Relaxed structures: YVO4

The amount of Ta in YVO4 was varied, by putting it in place of one V atom in cells of 36 and 24 atoms. In each cell the atoms and the lattice relaxed.

YVO4 (I41/amd), relaxed in vdW-DF2 (SIESTA):
{"group": "I4_1/amd", "origin": 2, "cell": {"a": 7.269, "c": 6.459}, "sites": [["O", "16h", 0, 0.0651, 0.7019], ["V", "4a", 0, 0.25, 0.875], ["Y", "4b", 0, 0.25, 0.375]]}

Ta substituting for V in YVO4 (I41/amd), 16.7% Ta, relaxed in HSE06 (VASP):
{"group": "I-4m2", "cell": {"a": 7.145, "c": 19.017}, "sites": [["O", "8i", 0, 0.1823, 0.3911], ["O", "8i", 0, 0.1833, 0.7235], ["O", "8i", 0, 0.1929, 0.0637], ["O", "8i", 0, 0.3162, 0.1937], ["O", "8i", 0, 0.3166, 0.8593], ["O", "8i", 0, 0.3169, 0.5263], ["Ta", "2a", 0, 0, 0], ["V", "2c", 0, 0.5, 0.25], ["V", "4e", 0, 0, 0.334], ["V", "4f", 0, 0.5, 0.5835], ["Y", "2b", 0, 0, 0.5], ["Y", "2d", 0, 0.5, 0.75], ["Y", "4e", 0, 0, 0.1699], ["Y", "4f", 0, 0.5, 0.0859]]}

Ta substituting for V in YVO4 (I41/amd), 16.7% Ta, relaxed in PBEsol (VASP):
{"group": "I-4m2", "cell": {"a": 7.131, "c": 18.937}, "sites": [["O", "8i", 0, 0.1838, 0.3918], ["O", "8i", 0, 0.1849, 0.7241], ["O", "8i", 0, 0.1937, 0.0642], ["O", "8i", 0, 0.3146, 0.1931], ["O", "8i", 0, 0.3151, 0.8586], ["O", "8i", 0, 0.3154, 0.5255], ["Ta", "2a", 0, 0, 0], ["V", "2c", 0, 0.5, 0.25], ["V", "4e", 0, 0, 0.334], ["V", "4f", 0, 0.5, 0.5834], ["Y", "2b", 0, 0, 0.5], ["Y", "2d", 0, 0.5, 0.75], ["Y", "4e", 0, 0, 0.1699], ["Y", "4f", 0, 0.5, 0.0858]]}

Ta substituting for V in YVO4 (I41/amd), 16.7% Ta, relaxed in r2SCAN (VASP):
{"group": "I-4m2", "cell": {"a": 7.153, "c": 19.09}, "sites": [["O", "8i", 0, 0.1834, 0.3914], ["O", "8i", 0, 0.1845, 0.7237], ["O", "8i", 0, 0.1933, 0.0637], ["O", "8i", 0, 0.3151, 0.1935], ["O", "8i", 0, 0.3155, 0.859], ["O", "8i", 0, 0.3159, 0.5259], ["Ta", "2a", 0, 0, 0], ["V", "2c", 0, 0.5, 0.25], ["V", "4e", 0, 0, 0.3339], ["V", "4f", 0, 0.5, 0.5835], ["Y", "2b", 0, 0, 0.5], ["Y", "2d", 0, 0.5, 0.75], ["Y", "4e", 0, 0, 0.1698], ["Y", "4f", 0, 0.5, 0.0858]]}

Ta substituting for V in YVO4 (I41/amd), 16.7% Ta, relaxed in vdW-DF2 (SIESTA):
{"group": "I-4m2", "cell": {"a": 7.289, "c": 19.582}, "sites": [["O", "8i", 0, 0.1838, 0.391], ["O", "8i", 0, 0.1848, 0.7237], ["O", "8i", 0, 0.1934, 0.0629], ["O", "8i", 0, 0.3148, 0.1936], ["O", "8i", 0, 0.3151, 0.8592], ["O", "8i", 0, 0.3153, 0.5262], ["Ta", "2a", 0, 0, 0], ["V", "2c", 0, 0.5, 0.25], ["V", "4e", 0, 0, 0.3339], ["V", "4f", 0, 0.5, 0.5835], ["Y", "2b", 0, 0, 0.5], ["Y", "2d", 0, 0.5, 0.75], ["Y", "4e", 0, 0, 0.1698], ["Y", "4f", 0, 0.5, 0.0859]]}

Ta substituting for V in YVO4 (I41/amd), 25% Ta, relaxed in HSE06 (VASP):
{"group": "P-4m2", "cell": {"a": 7.153, "c": 6.373}, "sites": [["O", "4j", 0, 0.1927, 0.6909], ["O", "4j", 0, 0.3162, 0.0911], ["O", "4k", 0.1834, 0.5, 0.4301], ["O", "4k", 0.3174, 0.5, 0.8292], ["Ta", "1d", 0, 0, 0.5], ["V", "1b", 0.5, 0.5, 0], ["V", "2g", 0, 0.5, 0.2604], ["Y", "1a", 0, 0, 0], ["Y", "1c", 0.5, 0.5, 0.5], ["Y", "2g", 0, 0.5, 0.7649]]}

Ta substituting for V in YVO4 (I41/amd), 25% Ta, relaxed in PBEsol (VASP):
{"group": "P-4m2", "cell": {"a": 7.139, "c": 6.346}, "sites": [["O", "4j", 0, 0.1937, 0.6923], ["O", "4j", 0, 0.3146, 0.0891], ["O", "4k", 0.1848, 0.5, 0.4322], ["O", "4k", 0.316, 0.5, 0.8271], ["Ta", "1d", 0, 0, 0.5], ["V", "1b", 0.5, 0.5, 0], ["V", "2g", 0, 0.5, 0.2605], ["Y", "1a", 0, 0, 0], ["Y", "1c", 0.5, 0.5, 0.5], ["Y", "2g", 0, 0.5, 0.7648]]}

Ta substituting for V in YVO4 (I41/amd), 25% Ta, relaxed in r2SCAN (VASP):
{"group": "P-4m2", "cell": {"a": 7.161, "c": 6.396}, "sites": [["O", "4j", 0, 0.1932, 0.6908], ["O", "4j", 0, 0.3151, 0.0899], ["O", "4k", 0.1844, 0.5, 0.4307], ["O", "4k", 0.3164, 0.5, 0.8283], ["Ta", "1d", 0, 0, 0.5], ["V", "1b", 0.5, 0.5, 0], ["V", "2g", 0, 0.5, 0.26], ["Y", "1a", 0, 0, 0], ["Y", "1c", 0.5, 0.5, 0.5], ["Y", "2g", 0, 0.5, 0.7644]]}

Ta substituting for V in YVO4 (I41/amd), 25% Ta, relaxed in vdW-DF2 (SIESTA):
{"group": "P-4m2", "cell": {"a": 7.298, "c": 6.56}, "sites": [["O", "4j", 0, 0.1931, 0.6886], ["O", "4j", 0, 0.3148, 0.0893], ["O", "4k", 0.1849, 0.5, 0.429], ["O", "4k", 0.3159, 0.5, 0.829], ["Ta", "1d", 0, 0, 0.5], ["V", "1b", 0.5, 0.5, 0], ["V", "2g", 0, 0.5, 0.2591], ["Y", "1a", 0, 0, 0], ["Y", "1c", 0.5, 0.5, 0.5], ["Y", "2g", 0, 0.5, 0.7642]]}
